Relaxed structures: CrPd2Ag

Hydrostatic pressure was applied to CrPd2Ag. The atoms and the lattice relaxed at each pressure.

CrPd2Ag (P4/mmm), spin-polarized, relaxed in rVV10 (our DFT code):
{"group": "P4/mmm", "cell": {"a": 4.091, "c": 3.806}, "sites": [["Ag", "1c", 0.5, 0.5, 0], ["Cr", "1a", 0, 0, 0], ["Pd", "2e", 0, 0.5, 0.5]]}

CrPd2Ag (P4/mmm), spin-polarized, relaxed in OFR2 (VASP):
{"group": "P4/mmm", "cell": {"a": 3.998, "c": 3.741}, "sites": [["Ag", "1c", 0.5, 0.5, 0], ["Cr", "1a", 0, 0, 0], ["Pd", "2e", 0, 0.5, 0.5]]}

CrPd2Ag (P4/mmm), spin-polarized, relaxed in LDA (SIESTA):
{"group": "P4/mmm", "cell": {"a": 3.934, "c": 3.692}, "sites": [["Ag", "1c", 0.5, 0.5, 0], ["Cr", "1a", 0, 0, 0], ["Pd", "2e", 0, 0.5, 0.5]]}

CrPd2Ag (P4/mmm), at 4 GPa, spin-polarized, relaxed in PBEsol (VASP) (doubtful: the k-mesh, or the interpolation on it, may be too coarse):
{"group": "P4/mmm", "cell": {"a": 3.946, "c": 3.71}, "sites": [["Ag", "1c", 0.5, 0.5, 0], ["Cr", "1a", 0, 0, 0], ["Pd", "2e", 0, 0.5, 0.5]]}

CrPd2Ag (P4/mmm), at 4 GPa, spin-polarized, relaxed in rVV10 (our DFT code):
{"group": "P4/mmm", "cell": {"a": 4.05, "c": 3.776}, "sites": [["Ag", "1c", 0.5, 0.5, 0], ["Cr", "1a", 0, 0, 0], ["Pd", "2e", 0, 0.5, 0.5]]}

CrPd2Ag (P4/mmm), at 4 GPa, spin-polarized, relaxed in OFR2 (VASP):
{"group": "P4/mmm", "cell": {"a": 3.963, "c": 3.714}, "sites": [["Ag", "1c", 0.5, 0.5, 0], ["Cr", "1a", 0, 0, 0], ["Pd", "2e", 0, 0.5, 0.5]]}

CrPd2Ag (P4/mmm), at 4 GPa, spin-polarized, relaxed in r2SCAN (our DFT code):
{"group": "P4/mmm", "cell": {"a": 4.008, "c": 3.738}, "sites": [["Ag", "1c", 0.5, 0.5, 0], ["Cr", "1a", 0, 0, 0], ["Pd", "2e", 0, 0.5, 0.5]]}

CrPd2Ag (P4/mmm), at 8 GPa, spin-polarized, relaxed in PBEsol (VASP) (doubtful: differences from other cells or methods may come from unequal k-meshes, smearings or other settings):
{"group": "P4/mmm", "cell": {"a": 3.917, "c": 3.689}, "sites": [["Ag", "1c", 0.5, 0.5, 0], ["Cr", "1a", 0, 0, 0], ["Pd", "2e", 0, 0.5, 0.5]]}

CrPd2Ag (P4/mmm), at 8 GPa, spin-polarized, relaxed in rVV10 (our DFT code):
{"group": "P4/mmm", "cell": {"a": 4.014, "c": 3.75}, "sites": [["Ag", "1c", 0.5, 0.5, 0], ["Cr", "1a", 0, 0, 0], ["Pd", "2e", 0, 0.5, 0.5]]}

CrPd2Ag (P4/mmm), at 8 GPa, spin-polarized, relaxed in OFR2 (VASP):
{"group": "P4/mmm", "cell": {"a": 3.934, "c": 3.69}, "sites": [["Ag", "1c", 0.5, 0.5, 0], ["Cr", "1a", 0, 0, 0], ["Pd", "2e", 0, 0.5, 0.5]]}

CrPd2Ag (P4/mmm), at 8 GPa, spin-polarized, relaxed in r2SCAN (our DFT code):
{"group": "P4/mmm", "cell": {"a": 3.974, "c": 3.713}, "sites": [["Ag", "1c", 0.5, 0.5, 0], ["Cr", "1a", 0, 0, 0], ["Pd", "2e", 0, 0.5, 0.5]]}

CrPd2Ag (P4/mmm), at 16 GPa, spin-polarized, relaxed in rVV10 (our DFT code):
{"group": "P4/mmm", "cell": {"a": 3.954, "c": 3.708}, "sites": [["Ag", "1c", 0.5, 0.5, 0], ["Cr", "1a", 0, 0, 0], ["Pd", "2e", 0, 0.5, 0.5]]}

CrPd2Ag (P4/mmm), at 16 GPa, spin-polarized, relaxed in OFR2 (VASP):
{"group": "P4/mmm", "cell": {"a": 3.882, "c": 3.652}, "sites": [["Ag", "1c", 0.5, 0.5, 0], ["Cr", "1a", 0, 0, 0], ["Pd", "2e", 0, 0.5, 0.5]]}

CrPd2Ag (P4/mmm), at 16 GPa, spin-polarized, relaxed in r2SCAN (our DFT code):
{"group": "P4/mmm", "cell": {"a": 3.918, "c": 3.67}, "sites": [["Ag", "1c", 0.5, 0.5, 0], ["Cr", "1a", 0, 0, 0], ["Pd", "2e", 0, 0.5, 0.5]]}

CrPd2Ag (P4/mmm), at 16 GPa, spin-polarized, relaxed in LDA (SIESTA):
{"group": "P4/mmm", "cell": {"a": 3.831, "c": 3.63}, "sites": [["Ag", "1c", 0.5, 0.5, 0], ["Cr", "1a", 0, 0, 0], ["Pd", "2e", 0, 0.5, 0.5]]}
